Relaxed structures: MoP2

Biaxial strain was applied to MoP2 in the (001) plane. Positive strain is tensile. The atoms and the rest of the lattice relaxed, so that the only stress is the imposed one.

MoP2 (C2/m), relaxed in r2SCAN+D3(BJ) (our DFT code):
{"group": "C2/m", "cell": {"a": 8.438, "b": 3.147, "c": 7.459, "beta": 119.26}, "sites": [["Mo", "4i", 0.1583, 0, 0.2066], ["P", "4i", 0.1023, 0.5, 0.9038], ["P", "4i", 0.1388, 0, 0.525]]}

MoP2 (C2/m), relaxed in HISS (our DFT code):
{"group": "C2/m", "cell": {"a": 8.398, "b": 3.117, "c": 7.429, "beta": 119.42}, "sites": [["Mo", "4i", 0.1593, 0, 0.2071], ["P", "4i", 0.1006, 0.5, 0.903], ["P", "4i", 0.1375, 0, 0.5234]]}

MoP2 (C2/m), relaxed in WC (SIESTA):
{"group": "C2/m", "cell": {"a": 8.49, "b": 3.148, "c": 7.474, "beta": 119.21}, "sites": [["Mo", "4i", 0.1577, 0, 0.2061], ["P", "4i", 0.102, 0.5, 0.9007], ["P", "4i", 0.1393, 0, 0.5253]]}

MoP2 (C2/m), -3% biaxial strain in the (001) plane, relaxed in r2SCAN (our DFT code):
{"group": "C2/m", "cell": {"a": 8.224, "b": 3.075, "c": 7.557, "beta": 118.21}, "sites": [["Mo", "4i", 0.1576, 0, 0.2066], ["P", "4i", 0.1048, 0.5, 0.9058], ["P", "4i", 0.1408, 0, 0.5256]]}

MoP2 (C2/m), -3% biaxial strain in the (001) plane, relaxed in PBEsol (our DFT code):
{"group": "C2/m", "cell": {"a": 8.186, "b": 3.032, "c": 7.519, "beta": 118.13}, "sites": [["Mo", "4i", 0.1571, 0, 0.2063], ["P", "4i", 0.1057, 0.5, 0.9041], ["P", "4i", 0.141, 0, 0.5253]]}

MoP2 (C2/m), -3% biaxial strain in the (001) plane, relaxed in r2SCAN+D3(BJ) (our DFT code):
{"group": "C2/m", "cell": {"a": 8.184, "b": 3.053, "c": 7.523, "beta": 118.21}, "sites": [["Mo", "4i", 0.1576, 0, 0.2066], ["P", "4i", 0.1054, 0.5, 0.9059], ["P", "4i", 0.1406, 0, 0.5253]]}

MoP2 (C2/m), -3% biaxial strain in the (001) plane, relaxed in HISS (our DFT code):
{"group": "C2/m", "cell": {"a": 8.146, "b": 3.024, "c": 7.485, "beta": 118.37}, "sites": [["Mo", "4i", 0.1584, 0, 0.2069], ["P", "4i", 0.1037, 0.5, 0.9047], ["P", "4i", 0.1395, 0, 0.5238]]}

MoP2 (C2/m), -3% biaxial strain in the (001) plane, relaxed in HSE06 (our DFT code):
{"group": "C2/m", "cell": {"a": 8.182, "b": 3.033, "c": 7.515, "beta": 118.33}, "sites": [["Mo", "4i", 0.1581, 0, 0.2069], ["P", "4i", 0.104, 0.5, 0.9038], ["P", "4i", 0.14, 0, 0.5244]]}

MoP2 (C2/m), -3% biaxial strain in the (001) plane, relaxed in WC (SIESTA):
{"group": "C2/m", "cell": {"a": 8.236, "b": 3.054, "c": 7.547, "beta": 118.17}, "sites": [["Mo", "4i", 0.1571, 0, 0.2064], ["P", "4i", 0.1051, 0.5, 0.903], ["P", "4i", 0.1409, 0, 0.5256]]}

MoP2 (C2/m), -1.5% biaxial strain in the (001) plane, relaxed in r2SCAN (our DFT code):
{"group": "C2/m", "cell": {"a": 8.351, "b": 3.122, "c": 7.524, "beta": 118.75}, "sites": [["Mo", "4i", 0.1579, 0, 0.2066], ["P", "4i", 0.1032, 0.5, 0.9047], ["P", "4i", 0.1399, 0, 0.5254]]}

MoP2 (C2/m), -1.5% biaxial strain in the (001) plane, relaxed in PBEsol (our DFT code):
{"group": "C2/m", "cell": {"a": 8.313, "b": 3.079, "c": 7.483, "beta": 118.69}, "sites": [["Mo", "4i", 0.1574, 0, 0.2061], ["P", "4i", 0.1042, 0.5, 0.9029], ["P", "4i", 0.1402, 0, 0.5252]]}

MoP2 (C2/m), -1.5% biaxial strain in the (001) plane, relaxed in r2SCAN+D3(BJ) (our DFT code):
{"group": "C2/m", "cell": {"a": 8.311, "b": 3.1, "c": 7.491, "beta": 118.75}, "sites": [["Mo", "4i", 0.1579, 0, 0.2066], ["P", "4i", 0.1038, 0.5, 0.9047], ["P", "4i", 0.1397, 0, 0.5251]]}

MoP2 (C2/m), -1.5% biaxial strain in the (001) plane, relaxed in HISS (our DFT code):
{"group": "C2/m", "cell": {"a": 8.273, "b": 3.071, "c": 7.457, "beta": 118.93}, "sites": [["Mo", "4i", 0.1588, 0, 0.207], ["P", "4i", 0.1021, 0.5, 0.9037], ["P", "4i", 0.1384, 0, 0.5235]]}

MoP2 (C2/m), -1.5% biaxial strain in the (001) plane, relaxed in HSE06 (our DFT code):
{"group": "C2/m", "cell": {"a": 8.308, "b": 3.08, "c": 7.485, "beta": 118.88}, "sites": [["Mo", "4i", 0.1584, 0, 0.2069], ["P", "4i", 0.1025, 0.5, 0.9028], ["P", "4i", 0.139, 0, 0.5241]]}

MoP2 (C2/m), -1.5% biaxial strain in the (001) plane, relaxed in WC (SIESTA):
{"group": "C2/m", "cell": {"a": 8.363, "b": 3.101, "c": 7.509, "beta": 118.71}, "sites": [["Mo", "4i", 0.1574, 0, 0.2062], ["P", "4i", 0.1035, 0.5, 0.9017], ["P", "4i", 0.1401, 0, 0.5254]]}

MoP2 (C2/m), +1.5% biaxial strain in the (001) plane, relaxed in r2SCAN (our DFT code):
{"group": "C2/m", "cell": {"a": 8.605, "b": 3.217, "c": 7.453, "beta": 119.68}, "sites": [["Mo", "4i", 0.1586, 0, 0.2063], ["P", "4i", 0.1004, 0.5, 0.9036], ["P", "4i", 0.1383, 0, 0.5256]]}

MoP2 (C2/m), +1.5% biaxial strain in the (001) plane, relaxed in PBEsol (our DFT code):
{"group": "C2/m", "cell": {"a": 8.566, "b": 3.172, "c": 7.412, "beta": 119.67}, "sites": [["Mo", "4i", 0.158, 0, 0.2058], ["P", "4i", 0.1014, 0.5, 0.9013], ["P", "4i", 0.1389, 0, 0.5252]]}

MoP2 (C2/m), +1.5% biaxial strain in the (001) plane, relaxed in r2SCAN+D3(BJ) (our DFT code):
{"group": "C2/m", "cell": {"a": 8.564, "b": 3.194, "c": 7.424, "beta": 119.71}, "sites": [["Mo", "4i", 0.1587, 0, 0.2064], ["P", "4i", 0.101, 0.5, 0.9033], ["P", "4i", 0.138, 0, 0.5252]]}

MoP2 (C2/m), +1.5% biaxial strain in the (001) plane, relaxed in HISS (our DFT code):
{"group": "C2/m", "cell": {"a": 8.524, "b": 3.164, "c": 7.401, "beta": 119.91}, "sites": [["Mo", "4i", 0.1599, 0, 0.2072], ["P", "4i", 0.0992, 0.5, 0.9024], ["P", "4i", 0.1366, 0, 0.5234]]}

MoP2 (C2/m), +1.5% biaxial strain in the (001) plane, relaxed in HSE06 (our DFT code):
{"group": "C2/m", "cell": {"a": 8.561, "b": 3.174, "c": 7.425, "beta": 119.87}, "sites": [["Mo", "4i", 0.1594, 0, 0.207], ["P", "4i", 0.0998, 0.5, 0.9017], ["P", "4i", 0.1374, 0, 0.524]]}

MoP2 (C2/m), +1.5% biaxial strain in the (001) plane, relaxed in WC (SIESTA):
{"group": "C2/m", "cell": {"a": 8.618, "b": 3.195, "c": 7.438, "beta": 119.7}, "sites": [["Mo", "4i", 0.1581, 0, 0.2058], ["P", "4i", 0.1007, 0.5, 0.9001], ["P", "4i", 0.1386, 0, 0.5255]]}

MoP2 (C2/m), +3% biaxial strain in the (001) plane, relaxed in r2SCAN (our DFT code):
{"group": "C2/m", "cell": {"a": 8.733, "b": 3.265, "c": 7.413, "beta": 120.08}, "sites": [["Mo", "4i", 0.1592, 0, 0.2062], ["P", "4i", 0.0994, 0.5, 0.9039], ["P", "4i", 0.1376, 0, 0.5259]]}

MoP2 (C2/m), +3% biaxial strain in the (001) plane, relaxed in PBEsol (our DFT code):
{"group": "C2/m", "cell": {"a": 8.693, "b": 3.219, "c": 7.373, "beta": 120.1}, "sites": [["Mo", "4i", 0.1585, 0, 0.2055], ["P", "4i", 0.1002, 0.5, 0.9011], ["P", "4i", 0.1383, 0, 0.5255]]}

MoP2 (C2/m), +3% biaxial strain in the (001) plane, relaxed in r2SCAN+D3(BJ) (our DFT code):
{"group": "C2/m", "cell": {"a": 8.691, "b": 3.242, "c": 7.383, "beta": 120.11}, "sites": [["Mo", "4i", 0.1593, 0, 0.2062], ["P", "4i", 0.0999, 0.5, 0.9034], ["P", "4i", 0.1373, 0, 0.5255]]}

MoP2 (C2/m), +3% biaxial strain in the (001) plane, relaxed in HISS (our DFT code):
{"group": "C2/m", "cell": {"a": 8.65, "b": 3.211, "c": 7.372, "beta": 120.37}, "sites": [["Mo", "4i", 0.1607, 0, 0.2073], ["P", "4i", 0.0979, 0.5, 0.9023], ["P", "4i", 0.1358, 0, 0.5233]]}

MoP2 (C2/m), +3% biaxial strain in the (001) plane, relaxed in HSE06 (our DFT code):
{"group": "C2/m", "cell": {"a": 8.688, "b": 3.221, "c": 7.396, "beta": 120.34}, "sites": [["Mo", "4i", 0.1601, 0, 0.2071], ["P", "4i", 0.0986, 0.5, 0.9016], ["P", "4i", 0.1366, 0, 0.5239]]}

MoP2 (C2/m), +3% biaxial strain in the (001) plane, relaxed in WC (SIESTA):
{"group": "C2/m", "cell": {"a": 8.745, "b": 3.242, "c": 7.398, "beta": 120.14}, "sites": [["Mo", "4i", 0.1587, 0, 0.2055], ["P", "4i", 0.0995, 0.5, 0.9], ["P", "4i", 0.138, 0, 0.5258]]}

MoP2 (C2/m), +3% biaxial strain in the (001) plane, other dimensions held, relaxed in r2SCAN (our DFT code):
{"group": "C2/m", "cell": {"a": 8.733, "b": 3.265, "c": 7.545, "beta": 119.96}, "sites": [["Mo", "4i", 0.1584, 0, 0.2066], ["P", "4i", 0.0993, 0.5, 0.9047], ["P", "4i", 0.1385, 0, 0.5258]]}

MoP2 (C2/m), +3% biaxial strain in the (001) plane, other dimensions held, relaxed in PBEsol (our DFT code):
{"group": "C2/m", "cell": {"a": 8.693, "b": 3.219, "c": 7.502, "beta": 119.93}, "sites": [["Mo", "4i", 0.1579, 0, 0.206], ["P", "4i", 0.1005, 0.5, 0.9025], ["P", "4i", 0.1392, 0, 0.5254]]}

MoP2 (C2/m), +3% biaxial strain in the (001) plane, other dimensions held, relaxed in r2SCAN+D3(BJ) (our DFT code):
{"group": "C2/m", "cell": {"a": 8.691, "b": 3.242, "c": 7.513, "beta": 119.98}, "sites": [["Mo", "4i", 0.1586, 0, 0.2067], ["P", "4i", 0.0998, 0.5, 0.9044], ["P", "4i", 0.1382, 0, 0.5253]]}

MoP2 (C2/m), +3% biaxial strain in the (001) plane, other dimensions held, relaxed in HISS (our DFT code):
{"group": "C2/m", "cell": {"a": 8.65, "b": 3.211, "c": 7.483, "beta": 120.17}, "sites": [["Mo", "4i", 0.1599, 0, 0.2076], ["P", "4i", 0.0977, 0.5, 0.9031], ["P", "4i", 0.1365, 0, 0.5235]]}

MoP2 (C2/m), +3% biaxial strain in the (001) plane, other dimensions held, relaxed in HSE06 (our DFT code):
{"group": "C2/m", "cell": {"a": 8.688, "b": 3.221, "c": 7.509, "beta": 120.13}, "sites": [["Mo", "4i", 0.1593, 0, 0.2073], ["P", "4i", 0.0987, 0.5, 0.9026], ["P", "4i", 0.1374, 0, 0.5242]]}

MoP2 (C2/m), +3% biaxial strain in the (001) plane, other dimensions held, relaxed in WC (SIESTA):
{"group": "C2/m", "cell": {"a": 8.745, "b": 3.242, "c": 7.528, "beta": 119.95}, "sites": [["Mo", "4i", 0.1579, 0, 0.2061], ["P", "4i", 0.0998, 0.5, 0.9012], ["P", "4i", 0.1389, 0, 0.5257]]}
